Relaxed structures: NiZnAl2

Biaxial strain was applied to NiZnAl2 in the (010) plane. Positive strain is tensile. Indices refer to the conventional cell of the ordered crystal (P21/m). The atoms and the rest of the lattice relaxed, so that the only stress is the imposed one.

NiZnAl2 (P21/m), -2% biaxial strain in the (010) plane, relaxed in PBE (VASP):
{"group": "P2_1/m", "cell": {"a": 6.121, "b": 3.003, "c": 6.177, "beta": 94.07}, "sites": [["Al", "2e", 0.1019, 0.25, 0.6597], ["Al", "2e", 0.5, 0.75, 0.7958], ["Ni", "2e", 0.3125, 0.75, 0.4436], ["Zn", "2e", 0.1712, 0.75, 0.043]]}

NiZnAl2 (P21/m), -1% biaxial strain in the (010) plane, relaxed in PBE (VASP):
{"group": "P2_1/m", "cell": {"a": 6.184, "b": 2.96, "c": 6.24, "beta": 94.07}, "sites": [["Al", "2e", 0.1002, 0.25, 0.6606], ["Al", "2e", 0.4972, 0.75, 0.7945], ["Ni", "2e", 0.3114, 0.75, 0.4433], ["Zn", "2e", 0.1721, 0.75, 0.044]]}

NiZnAl2 (P21/m), +1% biaxial strain in the (010) plane, relaxed in PBE (VASP):
{"group": "P2_1/m", "cell": {"a": 6.309, "b": 2.889, "c": 6.366, "beta": 94.07}, "sites": [["Al", "2e", 0.0977, 0.25, 0.6622], ["Al", "2e", 0.4925, 0.75, 0.7914], ["Ni", "2e", 0.3087, 0.75, 0.4419], ["Zn", "2e", 0.174, 0.75, 0.0455]]}

NiZnAl2 (P21/m), +2% biaxial strain in the (010) plane, relaxed in PBE (VASP):
{"group": "P2_1/m", "cell": {"a": 6.371, "b": 2.866, "c": 6.429, "beta": 94.07}, "sites": [["Al", "2e", 0.0969, 0.25, 0.6625], ["Al", "2e", 0.4911, 0.75, 0.7898], ["Ni", "2e", 0.3077, 0.75, 0.4416], ["Zn", "2e", 0.1746, 0.75, 0.0459]]}

NiZnAl2 (P21/m), +2% biaxial strain in the (010) plane, other dimensions held, relaxed in PBE (VASP):
{"group": "P2_1/m", "cell": {"a": 6.371, "b": 2.924, "c": 6.429, "beta": 94.07}, "sites": [["Al", "2e", 0.098, 0.25, 0.6611], ["Al", "2e", 0.4932, 0.75, 0.7893], ["Ni", "2e", 0.308, 0.75, 0.4424], ["Zn", "2e", 0.1741, 0.75, 0.0463]]}
